Crystal record: Y2Rh4AlGe3 (P-4m2)

The starting structure is a calculated one from the Alexandria database (agm004508566).

Structure relaxed by r2SCAN in our DFT code. Relaxed separately: PBEsol (our DFT code), the machine-learned potential PET-OMAD-S and the hybrid HSE06 (our DFT code).

Computing times, on virtual CPUs of a shared AMD EPYC server
Method | k-points | One run
r2SCAN (our DFT code) | 8×8×3 | 72 s on 1 CPU
r2SCAN (VASP) | 8×8×3 | not given
PBEsol (our DFT code) | 8×8×3 | 40 s on 1 CPU
LAK (VASP) | 8×8×3 | not given
HSE06 (our DFT code) | 8×8×3 | 1.8 min on 6 CPUs
M06-SX (VASP) | 8×8×4 | not given
PET-OMAD-S | n/a | under 1 s on 1 CPU
One run is the wall time to compute the 10-atom cell from scratch, at fixed geometry with those k-points, plus any analysis of its bands, orbitals and charges, which differs between methods. M06-SX (VASP) takes its exact exchange from every second k-point along each axis.

HSE06 tends to make a metal's bands too wide and its moments too large, so a GGA is often nearer to measurement. The density of states is a broadened average over interpolated bands, and can be 20% or more from the value at the Fermi level itself. The k-mesh alone can make changes of about 3% in the density of states, so its trend here is hardly resolved.

data_Y2Rh4AlGe3
_symmetry_space_group_name_H-M 'P-4m2'
_symmetry_Int_Tables_number 115
_cell_length_a 4.12
_cell_length_b 4.12
_cell_length_c 10.296
_cell_angle_alpha 90
_cell_angle_beta 90
_cell_angle_gamma 90
loop_
_atom_site_label
_atom_site_fract_x
_atom_site_fract_y
_atom_site_fract_z
Al1 0.5 0.5 0.5
Ge1 0 0 0.5
Ge2 0.5 0 0.1304
Y1 0 0.5 0.2498
Rh1 0 0 0
Rh2 0.5 0.5 0
Rh3 0.5 0 0.3653

Method | Formation energy (eV/atom) | Bulk modulus (GPa) | Density of states within 0.4 eV of E_F (states/eV per atom) | Shear modulus (GPa)
r2SCAN | −0.963 | n/a | 0.55 | n/a
PBEsol | −0.919 | 152 | 0.58 | 35
PET-OMAD-S | −0.930 | 142 | n/a | 31
HSE06 | −1.093 | 152 | 0.48 | n/a

At 0 K, PBEsol finds no imaginary vibration at the zone centre, though PET-OMAD-S finds it unstable, with imaginary vibration in a supercell of 40 atoms (down to 32i cm⁻¹).